Relaxed structures: InVO4

In InVO4, one In atom in 4 (site 2 of 2) was replaced by Nb or Hf. All runs used one cell of 24 atoms, in which the atoms and the lattice relaxed.

InVO4 (C2/m), relaxed in r2SCAN+D3(BJ)-ATM:
{"group": "C2/m", "cell": {"a": 10.288, "b": 9.41, "c": 7.047, "beta": 104.86}, "sites": [["In", "4g", 0, 0.1874, 0], ["In", "4i", 0.2112, 0, 0.3681], ["O", "4i", 0.1411, 0, 0.0387], ["O", "4i", 0.2064, 0, 0.6619], ["O", "8j", 0.0478, 0.1551, 0.3128], ["O", "8j", 0.1327, 0.3496, 0.6081], ["O", "8j", 0.1403, 0.351, 0.0265], ["V", "4h", 0, 0.2518, 0.5], ["V", "4i", 0.2269, 0.5, 0.095]]}

Nb substituting for In (site 2 of 2) in InVO4 (C2/m), 1 in 4, spin-polarized, relaxed in r2SCAN:
24
Lattice="5.1332 -4.7286 -0.0718 5.1357 4.7312 -0.0654 -1.8995 0.0042 6.7904" pbc="T T T"
In 5.118 -2.951 -0.051
In 5.134 2.949 -0.036
O 6.514 -1.403 0.065
O 6.537 1.409 0.098
O 1.417 0.008 0.299
V 7.304 -0.008 0.524
O 5.086 -3.305 2.045
O 5.105 3.316 2.056
O 7.598 -0.032 2.175
Nb 1.533 0.01 2.5
O 2.839 -1.348 2.644
O 2.831 1.371 2.641
V 4.171 -2.358 3.341
V 4.175 2.368 3.347
O 5.36 -1.4 3.984
O 5.358 1.393 3.978
In 6.92 -0.002 4.152
O 0.894 0.016 4.353
O 3.323 -3.263 4.625
O 3.337 3.266 4.641
V 1.058 0.008 6.085
O 6.994 -0.002 6.406
O 1.819 -1.387 6.546
O 1.842 1.386 6.558

Nb substituting for In (site 2 of 2) in InVO4 (C2/m), 1 in 4, spin-polarized, relaxed in PBEsol:
24
Lattice="5.1095 -4.7118 -0.0576 5.1163 4.7189 -0.0422 -1.8666 0.0097 6.7991" pbc="T T T"
In 5.138 2.952 -0.03
O 6.482 -1.394 0.076
O 6.526 1.412 0.147
O 1.394 0.016 0.308
V 7.276 -0.015 0.563
O 5.053 -3.286 2.079
O 5.089 3.309 2.107
O 7.553 -0.063 2.219
Nb 1.503 0.022 2.512
O 2.855 -1.349 2.649
O 2.85 1.395 2.648
V 4.145 -2.333 3.325
V 4.152 2.357 3.335
O 5.314 -1.399 4.037
O 5.306 1.394 4.034
In 6.889 0 4.197
O 0.985 0.037 4.368
O 3.336 -3.25 4.615
O 3.369 3.263 4.646
V 1.101 0.023 6.114
O 6.997 0 6.441
O 1.826 -1.404 6.579
O 1.869 1.416 6.61
In 3.235 -2.938 6.74

Nb substituting for In (site 2 of 2) in InVO4 (C2/m), 1 in 4, spin-polarized, relaxed in r2SCAN+D3(BJ)-ATM:
24
Lattice="5.1241 -4.7184 -0.0734 5.1267 4.7212 -0.0682 -1.8991 0.0033 6.7806" pbc="T T T"
In 5.109 -2.944 -0.053
In 5.123 2.944 -0.041
O 6.505 -1.402 0.064
O 6.525 1.409 0.093
O 1.411 0.007 0.297
V 7.292 -0.007 0.521
O 5.079 -3.3 2.039
O 5.094 3.307 2.049
O 7.59 -0.027 2.17
Nb 1.528 0.008 2.492
O 2.833 -1.35 2.635
O 2.828 1.368 2.633
V 4.163 -2.357 3.335
V 4.166 2.364 3.338
O 5.351 -1.4 3.981
O 5.347 1.392 3.976
In 6.904 -0.002 4.142
O 0.888 0.014 4.343
O 3.315 -3.258 4.618
O 3.329 3.261 4.63
V 1.051 0.008 6.074
O 6.979 -0.002 6.392
O 1.812 -1.386 6.538
O 1.83 1.386 6.549

Hf substituting for In (site 2 of 2) in InVO4 (C2/m), 1 in 4, spin-polarized, relaxed in r2SCAN:
24
Lattice="5.1456 -4.7204 -0.0303 5.1456 4.7204 -0.0303 -1.8526 0 6.817" pbc="T T T"
In 5.138 -2.939 -0.029
In 5.138 2.939 -0.029
O 6.543 -1.406 0.148
O 6.543 1.406 0.148
O 1.409 0 0.304
V 7.321 0 0.596
O 5.099 -3.273 2.093
O 5.099 3.273 2.093
O 7.6 0 2.248
Hf 1.506 0 2.537
O 2.951 -1.396 2.659
O 2.951 1.396 2.659
V 4.212 -2.341 3.38
V 4.212 2.341 3.38
O 5.42 -1.438 4.097
O 5.42 1.438 4.097
In 6.959 0 4.24
O 0.887 0 4.437
O 3.382 -3.25 4.676
O 3.382 3.25 4.676
V 1.105 0 6.144
O 7.068 0 6.505
O 1.884 -1.383 6.598
O 1.884 1.383 6.598

Hf substituting for In (site 2 of 2) in InVO4 (C2/m), 1 in 4, spin-polarized, relaxed in PBEsol:
24
Lattice="5.1352 -4.7241 -0.0201 5.1352 4.7241 -0.0201 -1.8352 0 6.8223" pbc="T T T"
In 5.13 -2.949 -0.021
In 5.13 2.949 -0.021
O 6.528 -1.408 0.157
O 6.528 1.408 0.157
O 1.396 0 0.317
V 7.299 0 0.612
O 5.093 -3.279 2.121
O 5.093 3.279 2.121
O 7.575 0 2.268
Hf 1.512 0 2.546
O 2.966 -1.397 2.671
O 2.966 1.397 2.671
V 4.21 -2.349 3.386
V 4.21 2.349 3.386
O 5.385 -1.423 4.108
O 5.385 1.423 4.108
In 6.949 0 4.263
O 0.937 0 4.439
O 3.397 -3.259 4.673
O 3.397 3.259 4.673
V 1.13 0 6.163
O 7.063 0 6.52
O 1.89 -1.404 6.621
O 1.89 1.404 6.621

Hf substituting for In (site 2 of 2) in InVO4 (C2/m), 1 in 4, spin-polarized, relaxed in r2SCAN+D3(BJ)-ATM:
24
Lattice="5.1372 -4.7105 -0.0327 5.1372 4.7105 -0.0327 -1.8529 0 6.8067" pbc="T T T"
In 5.129 -2.932 -0.032
In 5.129 2.932 -0.032
O 6.534 -1.405 0.146
O 6.534 1.405 0.146
O 1.404 0 0.302
V 7.311 0 0.593
O 5.091 -3.266 2.086
O 5.091 3.266 2.086
O 7.593 0 2.244
Hf 1.504 0 2.53
O 2.947 -1.395 2.65
O 2.947 1.395 2.65
V 4.205 -2.339 3.372
V 4.205 2.339 3.372
O 5.41 -1.438 4.094
O 5.41 1.438 4.094
In 6.943 0 4.23
O 0.878 0 4.426
O 3.373 -3.245 4.667
O 3.373 3.245 4.667
V 1.097 0 6.131
O 7.053 0 6.491
O 1.875 -1.383 6.587
O 1.875 1.383 6.587
